Cd3Zn3C2Te2 (Cmm2)

The starting structure is that of Cd3As2 (Pn-3m), with half of the Cd replaced by Zn and As replaced by equal parts of C and Te in one ordered arrangement.

How was it computed?
VASP relaxed the cell in PBE, with PBE PAW potentials (C, Zn, Cd, Te), a 520 eV cutoff, Gaussian smearing of 0.1 eV. A copy was also relaxed with the machine-learned potential PET-OMAD-S.

Computing times, on virtual CPUs of a shared server
Method | k-points | One run
PBE (VASP) | 6×6×5 | not given
rSCAN (GPAW) | 6×6×5 | 4.2 min on 8 CPUs
PET-OMAD-S | n/a | under 1 s on 1 CPU
One run is the wall time to compute the 10-atom cell from scratch, at fixed geometry with those k-points, plus any analysis of its bands, orbitals and charges, which differs between methods.

The density of states is a broadened average over interpolated bands, and can be 20% or more from the value at the Fermi level itself. The formation energy's elemental references include diamond-cubic C.

Where are the atoms?
{"space_group": "Cmm2 (No. 35)", "abc_angstrom": [7.234, 8.326, 6.908], "angles": [90, 90, 90], "sites": [["C", "4e", 0, 0.2357, 0.7845], ["Zn", "4c", 0.25, 0.25, 0.9503], ["Zn", "2a", 0, 0, 0.7669], ["Cd", "4c", 0.25, 0.25, 0.5246], ["Cd", "2b", 0, 0.5, 0.7609], ["Te", "4d", 0.25, 0, 0.2267]]}

What does the calculation predict?
Property | PBE | PET-OMAD-S
Formation energy (eV/atom) | 0.437 | 0.454
Volume per atom (Å³) | 20.81 | 19.55
Bulk modulus (GPa) | n/a | 70
Density of states at E_F (states/eV per atom) | 0.24 | n/a

It has no band gap in PBE.

What is known of its stability?
At 0 K, PET-OMAD-S finds a vibration that is very soft or unstable. In PBE it is unstable against its elements.